Relaxed structures: Cu2In

In Cu2In, every In atom was replaced by Ag, Sn or Pt. Each began in the structure of Cu2In, and the atoms and the lattice relaxed within its symmetry.

Cu2In (Fd-3m), relaxed in rMS-RPBEl (VASP):
{"group": "Fd-3m", "origin": 2, "cell": {"a": 7.072}, "sites": [["Cu", "16c", 0, 0, 0], ["In", "8b", 0.125, 0.125, 0.625]]}

Cu2In (Fd-3m), relaxed in LDA (SIESTA):
{"group": "Fd-3m", "origin": 2, "cell": {"a": 6.973}, "sites": [["Cu", "16c", 0, 0, 0], ["In", "8b", 0.125, 0.125, 0.625]]}

Cu2Ag (Fd-3m), relaxed in rMS-RPBEl (VASP):
{"group": "Fd-3m", "origin": 2, "cell": {"a": 6.88}, "sites": [["Ag", "8b", 0.125, 0.125, 0.625], ["Cu", "16c", 0, 0, 0]]}

Cu2Ag (Fd-3m), relaxed in LDA (SIESTA):
{"group": "Fd-3m", "origin": 2, "cell": {"a": 6.757}, "sites": [["Ag", "8b", 0.125, 0.125, 0.625], ["Cu", "16c", 0, 0, 0]]}

Cu2Sn (Fd-3m), unstable to distortion according to a learned potential, relaxed in r2SCAN (our DFT code):
{"group": "Fd-3m", "origin": 2, "cell": {"a": 7.163}, "sites": [["Cu", "16c", 0, 0, 0], ["Sn", "8b", 0.125, 0.125, 0.625]]}

Cu2Sn (Fd-3m), unstable to distortion according to a learned potential, relaxed in PBEsol (our DFT code):
{"group": "Fd-3m", "origin": 2, "cell": {"a": 7.13}, "sites": [["Cu", "16c", 0, 0, 0], ["Sn", "8b", 0.125, 0.125, 0.625]]}

Cu2Sn (Fd-3m), unstable to distortion according to a learned potential, relaxed in rMS-RPBEl (VASP):
{"group": "Fd-3m", "origin": 2, "cell": {"a": 7.167}, "sites": [["Cu", "16c", 0, 0, 0], ["Sn", "8b", 0.125, 0.125, 0.625]]}

Cu2Sn (Fd-3m), unstable to distortion according to a learned potential, relaxed in LDA (SIESTA):
{"group": "Fd-3m", "origin": 2, "cell": {"a": 7.074}, "sites": [["Cu", "16c", 0, 0, 0], ["Sn", "8b", 0.125, 0.125, 0.625]]}

Cu2Pt (Fd-3m), relaxed in r2SCAN (our DFT code):
{"group": "Fd-3m", "origin": 2, "cell": {"a": 6.712}, "sites": [["Cu", "16c", 0, 0, 0], ["Pt", "8b", 0.125, 0.125, 0.625]]}

Cu2Pt (Fd-3m), relaxed in rMS-RPBEl (VASP):
{"group": "Fd-3m", "origin": 2, "cell": {"a": 6.695}, "sites": [["Cu", "16c", 0, 0, 0], ["Pt", "8b", 0.125, 0.125, 0.625]]}

Cu2Pt (Fd-3m), relaxed in LDA (SIESTA):
{"group": "Fd-3m", "origin": 2, "cell": {"a": 6.623}, "sites": [["Cu", "16c", 0, 0, 0], ["Pt", "8b", 0.125, 0.125, 0.625]]}

Cu2Ag (Fd-3m), held on the lattice of Cu2In, relaxed in r2SCAN (our DFT code):
{"group": "Fd-3m", "origin": 2, "cell": {"a": 7.056}, "sites": [["Ag", "8b", 0.125, 0.125, 0.625], ["Cu", "16c", 0, 0, 0]]}

Cu2Ag (Fd-3m), held on the lattice of Cu2In, relaxed in PBEsol (our DFT code):
{"group": "Fd-3m", "origin": 2, "cell": {"a": 7.025}, "sites": [["Ag", "8b", 0.125, 0.125, 0.625], ["Cu", "16c", 0, 0, 0]]}

Cu2Ag (Fd-3m), held on the lattice of Cu2In, relaxed in rMS-RPBEl (VASP):
{"group": "Fd-3m", "origin": 2, "cell": {"a": 7.072}, "sites": [["Ag", "8b", 0.125, 0.125, 0.625], ["Cu", "16c", 0, 0, 0]]}

Cu2Ag (Fd-3m), held on the lattice of Cu2In, relaxed in LDA (SIESTA):
{"group": "Fd-3m", "origin": 2, "cell": {"a": 6.973}, "sites": [["Ag", "8b", 0.125, 0.125, 0.625], ["Cu", "16c", 0, 0, 0]]}
